Orthorhombic TiRuBi2O8 from first principles

TiRuBi2O8 was modelled from RuBiO4 (Cmcm) by replacing 50% of the Ru by Ti in an ordered pattern.

The geometry is from r2SCAN (VASP, 520 eV cutoff) under symmetry constraints. Values from the machine-learned potential SevenNet-0 follow a separate relaxation.

Computing times, on virtual CPUs of a shared Intel Xeon server
Method | k-points | One run
r2SCAN (VASP) | 9×6×9 | not given
r2SCAN (GPAW) | 9×6×9 | 18 min on 8 CPUs
MGGAC (VASP) | 9×6×9 | not given
rSCAN (VASP) | 9×6×9 | not given
HSE06 (VASP) | 5×4×5 | not given
SevenNet-0 | n/a | under 1 s on 1 CPU
PBEsol+DMFT (w2dynamics) | 10×6×10 | not given
One run is the wall time to compute the 12-atom cell from scratch, at fixed geometry with those k-points, plus any analysis of its bands, orbitals and charges, which differs between methods. DMFT's k-points and times are for primitive cells, which can have fewer atoms, and one run covers its bands and all the iterations of its loop.

A machine-learned potential finds that this structure, once disturbed, distorts and gains at least 34 meV per atom. The density of states is a broadened average over interpolated bands, and can be 20% or more from the value at the Fermi level itself.

The crystal is orthorhombic (Amm2). Its primitive cell in extended XYZ format, in Å:
12
Lattice="3.825 0 0 0 0 5.5355 1.9125 -7.3942 0" pbc="T T T"
O 3.825 -0.033 2.752
O 3.825 -0.033 0.016
O 3.825 -6.027 4.152
O 1.913 -1.308 1.384
O 1.913 -4.601 2.819
O 3.825 -2.737 2.676
O 3.825 -2.737 0.091
O 1.913 -4.601 5.485
Ti 1.913 -6.144 4.152
Ru 3.825 -1.247 1.384
Bi 1.913 -2.829 4.152
Bi 3.825 -4.674 1.384

Property | r2SCAN | SevenNet-0
Formation energy (eV/atom) | −1.673 | −1.549
Volume per atom (Å³) | 13.05 | 13.58
Density of states within 0.4 eV of E_F (states/eV per atom) | 0.37 | n/a

It has no band gap in r2SCAN, and the states at the Fermi level are mainly Ru d and O p. Dynamical mean-field theory (PBEsol+DMFT in w2dynamics; U = 4.8 eV and J = 0.62 eV on Ru d; a static U of 8 eV on O p) describes the paramagnet at 600 K. Such results depend on U and J, and some true Mott insulators stay metals. The paramagnet is a Fermi liquid. It has a mass enhancement of 1.3 and no large unscreened d moment.

At 0 K, SevenNet-0 finds it unstable, with imaginary vibration at the zone centre (down to 177i cm⁻¹).